Relaxed structures: LiOsF6

The amount of Cl in LiOsF6 was varied, by putting it in place of one F atom in cells of 32 and 8 atoms. In each cell the atoms and the lattice relaxed.

LiOsF6 (R-3), spin-polarized, relaxed in r2SCAN:
{"group": "R-3", "cell": {"a": 5.053, "c": 13.583}, "sites": [["F", "18f", 0.0117, 0.3824, 0.2471], ["Li", "3a", 0, 0, 0], ["Os", "3b", 0, 0, 0.5]]}

Cl substituting for F in LiOsF6 (R-3), 4.17% Cl, spin-polarized, relaxed in r2SCAN:
32
Lattice="-5.0949 2.9764 -4.5386 0.0029 6.1373 4.6661 5.0997 2.981 -4.5413" pbc="T T T"
F -2.012 5.916 -5.783
F 0.997 4.187 -5.731
F 1.043 7.843 -5.693
F -3.487 2.634 -3.365
F 1.578 2.697 -3.385
Cl -0.998 4.571 -3.337
F 4.62 4.608 -3.327
F -3.552 6.343 -3.324
F 1.473 6.295 -3.322
F -1.031 10.824 -3.275
F -0.914 7.469 -3.166
F 1.987 9.116 -3.235
Os -5.06 6.051 -2.225
Os -0.005 6.152 -2.145
Os 2.547 10.539 -2.125
F 1.033 1.239 -1.194
F -2.028 2.832 -1.112
F 0.958 4.902 -1.095
F 3.625 5.777 -1.129
F -4.538 7.491 -1.12
F 0.772 7.545 -1.083
F -1.6 9.349 -1.119
F 3.482 9.327 -1.02
F -1.438 6.062 -0.906
Li 0.086 8.898 -0.008
Li -2.543 4.593 0.095
Li 2.567 4.627 0.076
Li -5.074 9.09 0.117
F -0.96 4.261 1.234
F 1.97 6.193 1.257
F -1.011 7.76 1.34
Os 2.543 7.617 2.358

Cl substituting for F in LiOsF6 (R-3), 4.17% Cl, spin-polarized, relaxed in PBEsol:
32
Lattice="-5.2526 3.059 -4.5047 -0.0169 6.4633 4.7558 5.2558 3.0407 -4.5205" pbc="T T T"
F 1.099 4.197 -5.709
F -2.204 6.014 -5.707
F 1.125 8.231 -5.57
Li 2.605 7.941 -4.281
F -3.644 2.592 -3.391
F 1.582 2.649 -3.375
Cl -0.896 4.763 -3.266
F 4.934 4.753 -3.266
F -3.718 6.688 -3.219
F 1.43 6.663 -3.235
F 2.16 9.483 -3.091
F -1.133 11.372 -3.122
F -1.039 7.668 -3.042
Os -5.222 6.266 -2.155
Os -0.029 6.4 -2.055
Os 2.61 10.979 -2.018
F 1.113 1.12 -1.226
F -2.205 2.944 -1.164
F 3.786 5.829 -1.102
F -4.868 7.76 -1.057
F 1.031 5.217 -1.021
F 0.652 7.842 -0.99
F -1.614 9.838 -0.988
F 3.631 9.856 -0.893
F -1.444 6.212 -0.805
Li 0.068 9.269 0.072
Li 2.612 4.909 0.207
Li -5.255 9.49 0.232
F -1.054 4.287 1.242
F 2.152 6.507 1.323
F -1.126 8.239 1.417
Os 2.605 7.957 2.455

Cl substituting for F in LiOsF6 (R-3), 16.7% Cl, spin-polarized, relaxed in r2SCAN:
8
Lattice="-5.2578 0.0011 -0.0007 2.6309 -5.2911 -0.5103 2.6285 2.2702 4.815" pbc="T T T"
Cl 2.612 -3.232 0.947
F -3.672 -0.487 0.936
F -1.046 -0.811 1.365
Os 2.63 -1.421 2.215
F 1.049 -1.994 3.091
F -2.617 0.172 3.331
F 3.676 -2.316 3.519
Li -2.626 1.79 4.474

Cl substituting for F in LiOsF6 (R-3), 16.7% Cl, spin-polarized, relaxed in PBEsol:
8
Lattice="-5.3144 0.0007 0.0007 2.6589 -5.3086 -0.487 2.6557 2.2541 4.8357" pbc="T T T"
Cl 2.643 -3.245 0.971
F -3.751 -0.522 0.986
F -1.107 -0.796 1.351
Os 2.657 -1.44 2.236
F 1.108 -2.039 3.153
F -2.648 0.151 3.352
F 3.752 -2.312 3.517
Li -2.656 1.769 4.493

Cl substituting for F in LiOsF6 (R-3), 16.7% Cl, spin-polarized, relaxed in HSE06:
8
Lattice="-5.3581 -0.0011 0.0001 2.679 -5.3509 -0.4863 2.6789 2.2699 4.8697" pbc="T T T"
Cl -2.676 -3.251 0.989
F -3.829 -0.574 1.044
F -1.184 -0.77 1.329
Os 2.679 -1.448 2.257
F 1.183 -2.095 3.207
F 2.677 0.136 3.371
F 3.829 -2.291 3.492
Li 2.678 1.776 4.523
